Computed properties of TaCoRh2 (P4/mmm)

TaCoRh2 was built from TaRuRh2 (P4/mmm) by replacing Ru by Co.

How was it computed?
The geometry is from PBEsol (our DFT code, 420 eV cutoff) under symmetry constraints. Values from the hybrid HSE06 (our DFT code), the machine-learned potential MACE-MPA-0 and r2SCAN (VASP) follow a separate relaxation.

Computing times, on virtual CPUs of a shared AMD EPYC server
Method | k-points | One run
PBEsol (our DFT code) | 10×10×10 | 28 s on 1 CPU
r2SCAN (VASP) | 10×10×10 | not given
HSE06 (our DFT code) | 8×8×8 | 59 s on 2 CPUs
HISS (our DFT code) | 8×8×8 | 67 s on 2 CPUs
RPA@PBEsol (VASP) | n/a | not given
MACE-MPA-0 | n/a | under 1 s on 1 CPU
PBEsol+DMFT (w2dynamics) | 16×16×16 | not given
One run is the wall time to compute the 4-atom cell from scratch, at fixed geometry with those k-points, plus any analysis of its bands, orbitals and charges, which differs between methods. The RPA's time for a cell covers about twenty starts of its program, on the primitive cell and several k-meshes, which count as one run. DMFT's k-points and times are for primitive cells, which can have fewer atoms, and one run covers its bands and all the iterations of its loop.

The properties listed below are for a state with no moment on Co. HSE06 tends to make a metal's bands too wide and its moments too large, so a GGA is often nearer to measurement. The density of states is a broadened average over interpolated bands, and can be 20% or more from the value at the Fermi level itself.

Where are the atoms?
The crystal is tetragonal (P4/mmm). Its primitive cell in extended XYZ format, in Å:
4
Lattice="3.7843 0 0 0 3.7843 0 0 0 3.7454" pbc="T T T"
Co 1.892 1.892 0
Rh 0 1.892 1.873
Rh 1.892 0 1.873
Ta 0 0 0

What is known of its stability?
At 0 K, PBEsol finds no imaginary vibration at the zone centre. The RPA's numerical error is about 5 meV per atom in a crystal with a clear gap and 15 in one without (40 in a magnetic metal), or at times three times that, so it doesn't resolve smaller differences. Its formation energies count from magnetic elements whose own energies can be 0.1 to 0.2 eV per atom off. In RPA@PBEsol (VASP), at the PBEsol geometry and so with some strain energy, this crystal's formation energy from the elements is −0.447 eV/atom.

What does the calculation predict?
Formation energy (eV/atom): PBEsol gives −0.484, HSE06 gives −0.436, MACE-MPA-0 gives −0.463, r2SCAN gives −0.429
Volume per atom (Å³): PBEsol gives 13.41, HSE06 gives 13.44, MACE-MPA-0 gives 14.03, r2SCAN gives 13.64
Bulk modulus (GPa): PBEsol gives 285, HSE06 gives 287, MACE-MPA-0 gives 270
Density of states at E_F (states/eV per atom): PBEsol gives 0.68, HSE06 gives 0.34, r2SCAN gives 0.58
Shear modulus (GPa): PBEsol gives 160, HSE06 gives 167, MACE-MPA-0 gives 136
Debye temperature from elasticity (K): PBEsol gives 474, HSE06 gives 484, MACE-MPA-0 gives 443

It has no band gap in PBEsol, and the states at the Fermi level are mainly Co d and Rh d. It has none in HSE06 or HISS either. Dynamical mean-field theory (PBEsol+DMFT in w2dynamics; U = 7.3 eV and J = 0.88 eV on Co d; U = 4.5 eV and J = 0.67 eV on Rh d) describes the paramagnet at 600 K. Such results depend on U and J. The paramagnet is a Fermi liquid. It has a mass enhancement of 1.4 and no large unscreened d moment.